Relaxed structures: HfPt6Ga

One point defect at a time was put into HfPt6Ga: Ga-on-Pt antisite (next to 4 Hf and 8 Pt); Pt vacancy (next to 4 Ga and 8 Pt). The perfect cell has 32 atoms. Its lattice was held, and the atoms relaxed.

A neutral Ga-on-Pt antisite (next to 4 Hf and 8 Pt) in HfPt6Ga (P4/mmm), 32-atom cell, relaxed in r2SCAN:
{"group": "I4/mmm", "cell": {"a": 7.942, "c": 15.754}, "sites": [["Ga", "2b", 0, 0, 0.5], ["Ga", "8f", 0.25, 0.25, 0.25], ["Hf", "8h", 0.2434, 0.2434, 0], ["Pt", "2a", 0, 0, 0], ["Pt", "4c", 0, 0.5, 0], ["Pt", "4d", 0, 0.5, 0.25], ["Pt", "4e", 0, 0, 0.2527], ["Pt", "16n", 0, 0.248, 0.3783], ["Pt", "16n", 0, 0.2505, 0.1276]]}

A neutral Ga-on-Pt antisite (next to 4 Hf and 8 Pt) in HfPt6Ga (P4/mmm), 32-atom cell, relaxed in PBEsol:
{"group": "I4/mmm", "cell": {"a": 7.896, "c": 15.693}, "sites": [["Ga", "2b", 0, 0, 0.5], ["Ga", "8f", 0.25, 0.25, 0.25], ["Hf", "8h", 0.2439, 0.2439, 0], ["Pt", "2a", 0, 0, 0], ["Pt", "4c", 0, 0.5, 0], ["Pt", "4d", 0, 0.5, 0.25], ["Pt", "4e", 0, 0, 0.2524], ["Pt", "16n", 0, 0.2482, 0.3779], ["Pt", "16n", 0, 0.2505, 0.1273]]}

A neutral Pt vacancy (next to 4 Ga and 8 Pt) in HfPt6Ga (P4/mmm), 32-atom cell, relaxed in r2SCAN:
{"group": "I4/mmm", "cell": {"a": 7.942, "c": 15.754}, "sites": [["Ga", "8h", 0.2413, 0.2413, 0.5], ["Hf", "8f", 0.25, 0.25, 0.25], ["Pt", "2a", 0, 0, 0], ["Pt", "4c", 0, 0.5, 0], ["Pt", "4d", 0, 0.5, 0.25], ["Pt", "4e", 0, 0, 0.252], ["Pt", "16n", 0, 0.2484, 0.3787], ["Pt", "16n", 0, 0.2501, 0.123]]}

A neutral Pt vacancy (next to 4 Ga and 8 Pt) in HfPt6Ga (P4/mmm), 32-atom cell, relaxed in PBEsol:
{"group": "I4/mmm", "cell": {"a": 7.896, "c": 15.693}, "sites": [["Ga", "8h", 0.2414, 0.2414, 0.5], ["Hf", "8f", 0.25, 0.25, 0.25], ["Pt", "2a", 0, 0, 0], ["Pt", "4c", 0, 0.5, 0], ["Pt", "4d", 0, 0.5, 0.25], ["Pt", "4e", 0, 0, 0.2518], ["Pt", "16n", 0, 0.2486, 0.3783], ["Pt", "16n", 0, 0.2501, 0.123]]}
